Crystal record: Hf2VS2Se3Te (Cm)

Hf2VS2Se3Te was derived from Mo3S2Se3Te (Cm; itself made from MoSe2 by substitution) by replacing Mo by Hf, then replacing 33.3% of the Hf by V in an ordered pattern.

How was it computed?
Our DFT code relaxed the cell in r2SCAN+D3(BJ), with our DFT code's soft PAW datasets, plane waves to 500 eV, Gaussian smearing of 0.1 eV. A copy was also relaxed with the hybrid HSE06+D3(BJ) (our DFT code).

Computing times, on virtual CPUs of a shared Intel Xeon server
Method | k-points | One run
r2SCAN+D3(BJ) (our DFT code) | 8×5×8 | 6.9 min on 16 CPUs
r2SCAN+D3(BJ) (VASP) | 8×5×8 | not given
r2SCAN (our DFT code) | 8×5×8 | 7.1 min on 12 CPUs
HISS (our DFT code) | 5×3×5 | 5.6 min on 6 CPUs
HSE06+D3(BJ) (our DFT code) | 8×5×8 | 8.6 min on 16 CPUs
PBEsol+DMFT (w2dynamics) | 10×6×10 | not given
One run is the wall time to compute the 9-atom cell from scratch, at fixed geometry with those k-points, plus any analysis of its bands, orbitals and charges, which differs between methods. DMFT's k-points and times are for primitive cells, which can have fewer atoms, and one run covers its bands and all the iterations of its loop.

r2SCAN+D3(BJ) tends to overstate a metal's moments. The formation energy's elemental references include the S8 molecule. HSE06+D3(BJ) (our DFT code): In tests on layered crystals, this functional made a layer's own lattice about 1% too small, and put the layers about 3% too close. HSE06+D3(BJ) tends to make a metal's bands too wide and its moments too large, so a GGA is often nearer to measurement. The density of states is a broadened average over interpolated bands, and can be 20% or more from the value at the Fermi level itself. The spins were started parallel, and another order may lie lower.

Where are the atoms?
The crystal is monoclinic (Cm). Its primitive cell in JSON:
{"lattice_angstrom": [[0.0, 3.4948, 0.0], [-2.0737, 0.0, 6.545], [9.2755, -1.7474, -0.0224]], "species": ["S", "S", "Se", "Se", "Se", "V", "Hf", "Hf", "Te"], "fractional": [[0.9071, 0.2307, 0.8142], [0.2548, 0.2206, 0.5095], [0.1978, 0.7523, 0.3956], [0.5297, 0.7634, 0.0595], [0.5863, 0.2771, 0.1726], [0.7761, 0.9988, 0.5521], [0.1174, 0.0168, 0.2348], [0.4459, 0.0296, 0.8918], [0.8513, 0.7076, 0.7026]]}

What does the calculation predict?
Formation energy (eV/atom): r2SCAN+D3(BJ) gives −1.150, HSE06+D3(BJ) gives −1.155
Spin moment per atom (μB): r2SCAN+D3(BJ) gives 0.14, HSE06+D3(BJ) gives 0.16
Volume per atom (Å³): r2SCAN+D3(BJ) gives 23.56, HSE06+D3(BJ) gives 21.89
Density of states within 0.4 eV of E_F (states/eV per atom): r2SCAN+D3(BJ) gives 0.31, HSE06+D3(BJ) gives 0.22

It has no band gap in r2SCAN+D3(BJ). It has none in HSE06+D3(BJ) either. Local-orbital LDA in the program SIESTA disagrees on the density of states within 0.4 eV of E_F, giving 0.49 states/eV per atom. VdW-DF-cx in the program VASP disagrees on the density of states within 0.4 eV of E_F, giving 0.45 states/eV per atom. Dynamical mean-field theory (PBEsol+DMFT in w2dynamics; U = 4.9 eV and J = 0.64 eV on V d; a static U of 3 eV on S p and 3 eV on Se p and 2 eV on Te p) describes the paramagnet at 600 K. Such results depend on U and J, and some true Mott insulators stay metals. The paramagnet is a metal whose quasiparticles are damped, so its mass enhancement is rough. It has a mass enhancement of 2.0 and unscreened d moments of up to 1.1 μB.

What is known of its stability?
Its r2SCAN+D3(BJ) energy of mixing from Hf3S2Se3Te and V3S2Se3Te in the Cm structure is +41 meV/atom.